Relaxed structures: YbMn2Ge2

Films of YbMn2Ge2 with (100) faces were cut to different thicknesses. Each has the bulk's composition, and bare surfaces. The in-plane lattice was held at the bulk's, and all atoms relaxed.

The (100) surface of YbMn2Ge2 (I4/mmm), 3.9 Å film, spin-polarized, relaxed in PBEsol:
10
Lattice="3.875 0 0 0 10.7176 0 0 0 14.9375" pbc="T T F"
Ge 1.938 1.347 6.179
Ge 1.938 9.371 6.179
Mn 0 2.662 6.608
Mn 0 8.055 6.608
Yb 1.938 5.359 6.982
Yb 0 0 7.956
Mn 1.938 2.696 8.329
Mn 1.938 8.021 8.329
Ge 0 4.012 8.759
Ge 0 6.706 8.759

The (100) surface of YbMn2Ge2 (I4/mmm), 5.8 Å film, spin-polarized, relaxed in PBEsol:
15
Lattice="3.875 0 0 0 10.7176 0 0 0 16.875" pbc="T T F"
Ge 1.938 1.265 6.42
Ge 1.938 9.452 6.42
Yb 1.938 5.359 6.538
Mn 0 2.594 6.654
Mn 0 8.124 6.654
Yb 0 0 8.438
Mn 1.938 2.674 8.438
Ge 0 4.133 8.438
Ge 0 6.585 8.438
Mn 1.938 8.044 8.438
Mn 0 2.594 10.221
Mn 0 8.124 10.221
Yb 1.938 5.359 10.337
Ge 1.938 1.265 10.455
Ge 1.938 9.452 10.455

The (100) surface of YbMn2Ge2 (I4/mmm), 7.8 Å film, spin-polarized, relaxed in PBEsol:
20
Lattice="3.875 0 0 0 10.7176 0 0 0 18.8125" pbc="T T F"
Ge 1.938 1.313 6.377
Ge 1.938 9.405 6.377
Yb 1.938 5.359 6.634
Mn 0 2.654 6.664
Mn 0 8.064 6.664
Yb 0 0 8.266
Mn 1.938 2.713 8.416
Mn 1.938 8.005 8.416
Ge 0 4.114 8.568
Ge 0 6.604 8.568
Ge 1.938 1.245 10.245
Ge 1.938 9.473 10.245
Mn 0 2.646 10.397
Mn 0 8.072 10.397
Yb 1.938 5.359 10.547
Mn 1.938 2.705 12.149
Mn 1.938 8.013 12.149
Yb 0 0 12.179
Ge 0 4.046 12.436
Ge 0 6.672 12.436
